Relaxed structures: TaVH

The amount of Nb in TaVH was varied, by putting it in place of one Ta atom (3-fold site) in cells of 24 and 12 atoms. In each cell the atoms and the lattice relaxed.

Nb substituting for Ta (3-fold site) in TaVH (Cm), 12.5% Nb, relaxed in PBEsol (VASP):
24
Lattice="4.1314 0 -4.7326 0 -6.3994 0 -4.9774 0 -4.3832" pbc="T T T"
H -0.31 -5.304 -8.564
H -0.31 -1.095 -8.564
Ta -1.159 -3.2 -7.519
V -1.1 0 -7.326
H -0.592 -3.2 -5.693
V 1.227 0 -5.356
V -0.985 -4.914 -5.273
Ta 1.354 -3.2 -5.263
V -0.985 -1.486 -5.273
V -3.328 -3.2 -5.177
Nb -3.2 0 -5.091
H 0.118 -4.291 -4.009
H 0.118 -2.109 -4.009
H 2.398 0 -3.965
H -2.154 -3.2 -3.791
Ta 1.609 -4.815 -2.956
Ta 1.609 -1.584 -2.956
Ta -0.732 0 -2.962
Ta -2.945 -4.788 -2.789
V -0.683 -3.2 -2.757
Ta -2.945 -1.612 -2.789
H -0.167 0 -1.146
V -0.562 -4.689 -0.715
V -0.562 -1.71 -0.715

Nb substituting for Ta (3-fold site) in TaVH (Cm), 25% Nb, relaxed in PBEsol (VASP):
12
Lattice="-4.5605 -3.1933 0.1684 -4.5605 3.1933 0.1684 -0.4299 3.1933 -4.5595" pbc="T T T"
H -4.455 1.112 -3.833
H -2.153 3.193 -3.804
H -4.455 5.275 -3.833
Ta -2.95 1.612 -2.788
Ta -5.297 3.193 -2.795
V -5.241 0 -2.599
Ta -7.51 1.581 -2.619
H -4.729 3.193 -0.978
V -2.912 0 -0.623
V -5.129 -1.485 -0.549
V -5.129 1.485 -0.549
Nb -7.345 0 -0.366
